Relaxed structures: Mo2Au

Hydrostatic pressure was applied to Mo2Au. The atoms and the lattice relaxed at each pressure.

Mo2Au (I4/mmm), unstable to distortion according to a learned potential, relaxed in LDA (Quantum ESPRESSO):
{"group": "I4/mmm", "cell": {"a": 2.649, "c": 13.202}, "sites": [["Au", "2a", 0, 0, 0], ["Mo", "4e", 0, 0, 0.3337]]}

Mo2Au (I4/mmm), unstable to distortion according to a learned potential, relaxed in mBEEF (VASP):
{"group": "I4/mmm", "cell": {"a": 2.656, "c": 13.341}, "sites": [["Au", "2a", 0, 0, 0], ["Mo", "4e", 0, 0, 0.334]]}

Mo2Au (I4/mmm), at 5 GPa, relaxed in r2SCAN (VASP):
{"group": "I4/mmm", "cell": {"a": 2.663, "c": 13.371}, "sites": [["Au", "2a", 0, 0, 0], ["Mo", "4e", 0, 0, 0.3337]]}

Mo2Au (I4/mmm), at 5 GPa, relaxed in PBEsol (VASP):
{"group": "I4/mmm", "cell": {"a": 2.651, "c": 13.197}, "sites": [["Au", "2a", 0, 0, 0], ["Mo", "4e", 0, 0, 0.3338]]}

Mo2Au (I4/mmm), at 5 GPa, relaxed in mBEEF (VASP):
{"group": "I4/mmm", "cell": {"a": 2.641, "c": 13.234}, "sites": [["Au", "2a", 0, 0, 0], ["Mo", "4e", 0, 0, 0.3341]]}

Mo2Au (I4/mmm), at 10 GPa, relaxed in r2SCAN (VASP):
{"group": "I4/mmm", "cell": {"a": 2.649, "c": 13.272}, "sites": [["Au", "2a", 0, 0, 0], ["Mo", "4e", 0, 0, 0.3338]]}

Mo2Au (I4/mmm), at 10 GPa, relaxed in PBEsol (VASP):
{"group": "I4/mmm", "cell": {"a": 2.638, "c": 13.102}, "sites": [["Au", "2a", 0, 0, 0], ["Mo", "4e", 0, 0, 0.3338]]}

Mo2Au (I4/mmm), at 10 GPa, relaxed in mBEEF (VASP):
{"group": "I4/mmm", "cell": {"a": 2.627, "c": 13.137}, "sites": [["Au", "2a", 0, 0, 0], ["Mo", "4e", 0, 0, 0.3342]]}

Mo2Au (I4/mmm), at 15 GPa, relaxed in r2SCAN (VASP):
{"group": "I4/mmm", "cell": {"a": 2.636, "c": 13.18}, "sites": [["Au", "2a", 0, 0, 0], ["Mo", "4e", 0, 0, 0.3339]]}

Mo2Au (I4/mmm), at 15 GPa, relaxed in PBEsol (VASP):
{"group": "I4/mmm", "cell": {"a": 2.625, "c": 13.016}, "sites": [["Au", "2a", 0, 0, 0], ["Mo", "4e", 0, 0, 0.3339]]}

Mo2Au (I4/mmm), at 15 GPa, relaxed in mBEEF (VASP):
{"group": "I4/mmm", "cell": {"a": 2.615, "c": 13.049}, "sites": [["Au", "2a", 0, 0, 0], ["Mo", "4e", 0, 0, 0.3343]]}

Mo2Au (I4/mmm), at 20 GPa, relaxed in r2SCAN (VASP):
{"group": "I4/mmm", "cell": {"a": 2.624, "c": 13.096}, "sites": [["Au", "2a", 0, 0, 0], ["Mo", "4e", 0, 0, 0.3339]]}

Mo2Au (I4/mmm), at 20 GPa, relaxed in PBEsol (VASP):
{"group": "I4/mmm", "cell": {"a": 2.613, "c": 12.938}, "sites": [["Au", "2a", 0, 0, 0], ["Mo", "4e", 0, 0, 0.3339]]}

Mo2Au (I4/mmm), at 20 GPa, relaxed in LDA (Quantum ESPRESSO):
{"group": "I4/mmm", "cell": {"a": 2.599, "c": 12.856}, "sites": [["Au", "2a", 0, 0, 0], ["Mo", "4e", 0, 0, 0.3338]]}

Mo2Au (I4/mmm), at 20 GPa, relaxed in mBEEF (VASP):
{"group": "I4/mmm", "cell": {"a": 2.603, "c": 12.969}, "sites": [["Au", "2a", 0, 0, 0], ["Mo", "4e", 0, 0, 0.3343]]}
